Relaxed structures: InAlN2

In InAlN2, every In atom was replaced by Sc, Ti or Ga. Each began in the structure of InAlN2, and the atoms and the lattice relaxed within its symmetry.

TiAlN2 (P3m1), spin-polarized, relaxed in PBEsol (VASP):
{"group": "P3m1", "cell": {"a": 3.164, "c": 15.54}, "sites": [["Al", "1a", 0, 0, 0.664], ["Al", "1a", 0, 0, 0.9998], ["Al", "1b", "1/3", "2/3", 0.5052], ["N", "1a", 0, 0, 0.2059], ["N", "1a", 0, 0, 0.541], ["N", "1a", 0, 0, 0.8764], ["N", "1b", "1/3", "2/3", 0.0338], ["N", "1b", "1/3", "2/3", 0.3826], ["N", "1b", "1/3", "2/3", 0.7], ["Ti", "1a", 0, 0, 0.334], ["Ti", "1b", "1/3", "2/3", 0.1662], ["Ti", "1b", "1/3", "2/3", 0.8311]]}

ScAlN2 (P3m1), held on the lattice of InAlN2, relaxed in PBEsol (VASP):
{"group": "P3m1", "cell": {"a": 3.313, "c": 16.304}, "sites": [["Al", "1a", 0, 0, 0.6603], ["Al", "1a", 0, 0, 0.9935], ["Al", "1b", "1/3", "2/3", 0.5076], ["N", "1a", 0, 0, 0.2106], ["N", "1a", 0, 0, 0.5412], ["N", "1a", 0, 0, 0.8755], ["N", "1b", "1/3", "2/3", 0.0284], ["N", "1b", "1/3", "2/3", 0.3895], ["N", "1b", "1/3", "2/3", 0.6955], ["Sc", "1a", 0, 0, 0.3441], ["Sc", "1b", "1/3", "2/3", 0.1633], ["Sc", "1b", "1/3", "2/3", 0.8305]]}
